Orthorhombic Hf3NbNi2 from first principles

This crystal was derived from Ta2Ni (I4/mcm) by replacing 25% of the Ta by Nb in an ordered pattern, then replacing Ta by Hf.

Method
Structure relaxed by r2SCAN in our DFT code. Relaxed separately: the hybrid HSE06 (our DFT code), PBEsol (our DFT code) and the machine-learned potential PET-OMat-S.

Computing times, on virtual CPUs of a shared AMD EPYC server
Method | k-points | One run
r2SCAN (our DFT code) | 9×9×9 | 2.1 min on 1 CPU
PBEsol (our DFT code) | 9×9×9 | 89 s on 1 CPU
OFR2 (VASP) | 9×9×9 | not given
r2SCAN+rVV10 (our DFT code) | 9×9×9 | 89 s on 1 CPU
HSE06 (our DFT code) | 7×7×7 | 76 s on 6 CPUs
PET-OMat-S | n/a | 1.4 s on 1 CPU
PBEsol+DMFT (w2dynamics) | 8×8×8 | not given
One run is the wall time to compute the 6-atom cell from scratch, at fixed geometry with those k-points, plus any analysis of its bands, orbitals and charges, which differs between methods. DMFT's k-points and times are for primitive cells, which can have fewer atoms, and one run covers its bands and all the iterations of its loop.

The properties listed below are for a state with no moment on Ni. HSE06 tends to make a metal's bands too wide and its moments too large, so a GGA is often nearer to measurement. The density of states is a broadened average over interpolated bands, and can be 20% or more from the value at the Fermi level itself.

Properties
Formation energy (eV/atom): r2SCAN gives −0.291, HSE06 gives −0.241, PBEsol gives −0.316, PET-OMat-S gives −0.311
Volume per atom (Å³): r2SCAN gives 17.07, HSE06 gives 17.18, PBEsol gives 16.67, PET-OMat-S gives 17.30
Bulk modulus (GPa): PBEsol gives 158, PET-OMat-S gives 136
Density of states at E_F (states/eV per atom): r2SCAN gives 0.88, HSE06 gives 0.79, PBEsol gives 0.92
Shear modulus (GPa): PBEsol gives 38, PET-OMat-S gives 34
Debye temperature from elasticity (K): PBEsol gives 232, PET-OMat-S gives 221
Highest phonon at Γ (cm⁻¹): r2SCAN gives 251, HSE06 gives 256, PBEsol gives 261, PET-OMat-S gives 254

It has no band gap in r2SCAN. It has none in HSE06 either. Dynamical mean-field theory (PBEsol+DMFT in w2dynamics; U = 3 eV and J = 0.48 eV on Nb d; U = 8.5 eV and J = 0.93 eV on Ni d) describes the paramagnet at 600 K. Such results depend on U and J. The paramagnet is a Fermi liquid. It has a mass enhancement of 1.1 and no large unscreened d moment.

Stability
At 0 K, r2SCAN finds no imaginary vibration at the zone centre, though HSE06 finds it unstable against strain.

Structure
The crystal is orthorhombic (Fmm2). Its primitive cell in extended XYZ format, in Å:
6
Lattice="-3.2692 3.2692 2.5453 3.2692 -3.2692 2.5453 3.0774 3.0774 -2.5453" pbc="T T T"
Ni 3.071 3.071 1.273
Ni 3.071 3.071 -1.273
Nb 4.187 0.918 0
Hf -1.088 2.181 2.545
Hf 2.129 0.939 2.545
Hf 0.939 2.129 0